Computed properties of LiTiPdTl (F-43m)

This crystal was built from LiTiPdAl (F-43m) by replacing Al by Tl.

VASP relaxed the cell in r2SCAN, with PBE PAW potentials (Li_sv, Ti_sv, Pd, Tl_d), a 520 eV cutoff, Gaussian smearing of 0.02 eV. That geometry also served for the hybrid HSE06 (VASP).

Computing times, on virtual CPUs of a shared AMD EPYC server
Method | k-points | One run
r2SCAN (VASP) | 8×8×8 | not given
SCAN (GPAW) | 8×8×8 | 96 s on 2 CPUs
PBE0 (VASP) | 5×5×5 | not given
HSE06 (VASP) | 4×4×4 | not given
RPA@r2SCAN (VASP) | n/a | not given
One run is the wall time to compute the 4-atom cell from scratch, at fixed geometry with those k-points, plus any analysis of its bands, orbitals and charges, which differs between methods. Semilocal runs correct the energies, forces and stresses of HSE06 (VASP) for a coarse k-mesh, and a single run's time leaves them out. The RPA's time for a cell covers about twenty starts of its program, on the primitive cell and several k-meshes, which count as one run.

Spin-orbit coupling is left out of the properties listed below, though the crystal holds Tl. For the thermal conductivity, force constants were fitted to randomly displaced supercells, with k-meshes of their own, for the phonons' Boltzmann equation with three-phonon, four-phonon and isotope scattering. The crystal is perfect, ordered and at its 0 K volume, and conduction and scattering by electrons are left out. With r2SCAN or PBEsol, half of about 90 measured crystals came within a fifth and nine in ten within a factor of 2, not counting the softest and most anharmonic, for which no value is given. Heat that tunnels between modes is added, by Wigner's formula. Where no program gave Born charges under r2SCAN, PBEsol's were used, which in eleven tests changed a value by up to 4%. A learned potential lacks long-range dipole forces, and is typically 10 to 25% from DFT. The HSE06 k-mesh is coarse, which can put its gap about 0.05 eV off.

The crystal is cubic (F-43m). Its primitive cell in fractional coordinates:
a, b, c = 4.513, 4.513, 4.513 Å; α, β, γ = 60°, 60°, 60°
Li 0 0 0
Tl 0.25 0.25 0.25
Ti 0.75 0.75 0.75
Pd 0.5 0.5 0.5

Method | Band gap (eV) | Formation energy (eV/atom) | Volume per atom (Å³) | Mean lattice thermal conductivity at 300 K (W/(m K))
r2SCAN | 0.58 | −0.335 | 16.24 | 5.2
HSE06 | 0.74 | n/a | n/a | n/a

In r2SCAN the gap is indirect; the valence edge is mainly Ti d. PBE0 typically makes a semiconductor's gap 0.5 eV too wide. The hybrid PBE0 in the program VASP disagrees on the band gap, giving 1.35 eV. The machine-learned potential PET-OMAD-S disagrees on the mean lattice thermal conductivity at 300 K, giving 3.4 W/(m K).

At 0 K, PBEsol in the program VASP finds no imaginary vibration at the zone centre. The RPA's numerical error is about 5 meV per atom in a crystal with a clear gap and 15 in one without, or at times three times that, so it doesn't resolve smaller differences. In RPA@r2SCAN (VASP), at the r2SCAN geometry, this crystal's formation energy from the elements is −0.346 eV/atom.